Relaxed structures: BaZrO3

One point defect at a time was put into BaZrO3: Ba vacancy; Zr interstitial; Ba interstitial. The perfect cell has 40 atoms. Its lattice was held, and the atoms relaxed.

A neutral Ba vacancy in BaZrO3 (Pm-3m), 40-atom cell, spin-polarized, relaxed in PBEsol:
{"group": "Pm-3m", "cell": {"a": 8.361}, "sites": [["Ba", "1a", 0, 0, 0], ["Ba", "3c", 0, 0.5, 0.5], ["Ba", "3d", 0, 0, 0.5], ["O", "12i", 0, 0.2477, 0.2477], ["O", "12j", 0.2393, 0.2393, 0.5], ["Zr", "8g", 0.2527, 0.2527, 0.2527]]}

A neutral Zr interstitial in BaZrO3 (Pm-3m), 40-atom cell, spin-polarized, relaxed in PBEsol:
{"group": "P4/mmm", "cell": {"a": 8.361, "c": 8.361}, "sites": [["Ba", "2g", 0, 0, 0.312], ["Ba", "2h", 0.5, 0.5, 0.2402], ["Ba", "4i", 0, 0.5, 0.2461], ["O", "4l", 0, 0.2681, 0], ["O", "4m", 0, 0.2516, 0.5], ["O", "4n", 0.2563, 0.5, 0], ["O", "4o", 0.2501, 0.5, 0.5], ["O", "8r", 0.2507, 0.2507, 0.2517], ["Zr", "1a", 0, 0, 0], ["Zr", "4j", 0.2521, 0.2521, 0], ["Zr", "4k", 0.2557, 0.2557, 0.5]]}

A neutral Ba interstitial in BaZrO3 (Pm-3m), 40-atom cell, spin-polarized, relaxed in PBEsol:
{"group": "P4/mmm", "cell": {"a": 8.361, "c": 8.361}, "sites": [["Ba", "1a", 0, 0, 0], ["Ba", "2g", 0, 0, 0.3266], ["Ba", "2h", 0.5, 0.5, 0.2427], ["Ba", "4i", 0, 0.5, 0.2436], ["O", "4l", 0, 0.2924, 0], ["O", "4m", 0, 0.2509, 0.5], ["O", "4n", 0.2646, 0.5, 0], ["O", "4o", 0.2525, 0.5, 0.5], ["O", "8r", 0.247, 0.247, 0.2511], ["Zr", "4j", 0.2562, 0.2562, 0], ["Zr", "4k", 0.2566, 0.2566, 0.5]]}
